Trigonal PbZn6S7 from first principles

This crystal was derived from PbCd6S7 (R3m; itself made from CdS by substitution) by replacing Cd by Zn.

Method
Structure relaxed by PBE in the program VASP. Relaxed separately: the machine-learned potential PET-OMat-S and r2SCAN (VASP).

Computing times, on virtual CPUs of a shared server
Method | k-points | One run
PBE (VASP) | 7×7×7 | 2.5 min on 4 CPUs
r2SCAN (VASP) | 7×7×7 | 20 min on 16 CPUs
PET-OMat-S | n/a | under 1 s on 1 CPU
One run is the wall time to compute the 14-atom cell from scratch, at fixed geometry with those k-points, plus any analysis of its bands, orbitals and charges, which differs between methods.

A machine-learned potential finds that this structure, once disturbed, distorts and gains at least 28 meV per atom. Spin-orbit coupling is left out of the properties listed below, though the crystal holds Pb. The formation energy's elemental references include the S8 molecule.

Structure
The crystal is trigonal (R3m). Its primitive cell in extended XYZ format, in Å:
14
Lattice="-3.8879 0 0 1.944 -3.367 0 1.944 1.1223 23.4107" pbc="T T T"
S 0 -2.245 21.126
S 0 0 17.998
S 1.944 -1.122 14.89
S 0 -2.245 10.243
S 0 0 7.091
S -1.944 -1.122 3.968
S 0 -2.245 0.842
Zn 0 0 0.107
Zn 0 0 20.39
Zn 1.944 -1.122 17.275
Zn 0 0 9.478
Zn -1.944 -1.122 6.361
Zn 0 -2.245 3.235
Pb 0 -2.245 13.311

Zn has 4 S at 2.36 to 2.39 Å; Pb has 4 S at 2.74 to 3.07 Å.

Properties
Band gap (eV): PBE gives 0.62, r2SCAN gives 0.68
Formation energy (eV/atom): PBE gives −0.708, PET-OMat-S gives −0.726
Volume per atom (Å³): PBE gives 21.89, PET-OMat-S gives 21.89, r2SCAN gives 21.20
Harmonic-mean electron mass (m_e): PBE gives 1.102
Harmonic-mean hole mass (m_e): PBE gives 0.55

In PBE the gap is indirect; the valence edge is mainly S p; the conduction edge is mainly Pb p and S p.

Stability
At 0 K, PET-OMat-S finds a vibration that is very soft or unstable.